Computed properties of RuCu3Co2 (Pm)

This crystal was built from RuIr3Co2 (Pm; itself made from Ir by substitution) by replacing Ir by Cu.

How was it computed?
We optimised the atoms and lattice with plane-wave PBE in VASP, keeping the symmetry. For comparison we relaxed it with the machine-learned potential PET-OMat-S.

Computing times, on virtual CPUs of a shared server
Method | k-points | One run
PBE (VASP) | 8×13×5 | 2.9 min on 8 CPUs
PET-OMat-S | n/a | under 1 s on 1 CPU
One run is the wall time to compute the 6-atom cell from scratch, at fixed geometry with those k-points, plus any analysis of its bands, orbitals and charges, which differs between methods.

The density of states is a broadened average over interpolated bands, and can be 20% or more from the value at the Fermi level itself. The spins were started parallel, and another order may lie lower.

What does the calculation predict?
Property | Method and value
Formation energy (eV/atom) | PBE gives 0.194, PET-OMat-S gives 0.209
Spin moment per atom (μB) | PBE gives 0.61
Volume per atom (Å³) | PBE gives 12.07, PET-OMat-S gives 11.97
Bulk modulus (GPa) | PET-OMat-S gives 164
Density of states at E_F (states/eV per atom) | PBE gives 0.86

It has no band gap in PBE, and the states at the Fermi level are mainly Co d and Ru d.

What is known of its stability?
At 0 K, PET-OMat-S finds no imaginary vibration in a supercell of 48 atoms. In PBE it is unstable against its elements.

Where are the atoms?
The crystal is monoclinic (Pm). Its primitive cell in JSON:
{"lattice_angstrom": [[4.5662, 0.0, -0.0004], [0.0, 2.5151, 0.0], [-0.0009, 0.0, 6.3073]], "species": ["Co", "Co", "Ru", "Cu", "Cu", "Cu"], "fractional": [[0.998, 0.0, 0.0076], [0.8535, 0.5, 0.3262], [0.144, 0.5, 0.6715], [0.3489, 0.0, 0.328], [0.6492, 0.0, 0.6639], [0.5064, 0.5, 0.0028]]}